Relaxed structures: AuBiV2O6

In AuBiV2O6, every V atom was replaced by Cr, Nb or Mo. Each began in the structure of AuBiV2O6, and the atoms and the lattice relaxed within its symmetry.

AuBiNb2O6 (Pmm2), held on the lattice of AuBiV2O6, relaxed in PBEsol (VASP):
{"group": "Pmm2", "cell": {"a": 3.442, "b": 7.446, "c": 5.021}, "sites": [["Au", "1a", 0, 0, 0.03], ["Bi", "1b", 0, 0.5, 0.8109], ["Nb", "2h", 0.5, 0.2237, 0.3536], ["O", "1c", 0.5, 0, 0.5504], ["O", "1d", 0.5, 0.5, 0.4854], ["O", "2g", 0, 0.2572, 0.517], ["O", "2h", 0.5, 0.3093, 0.0009]]}
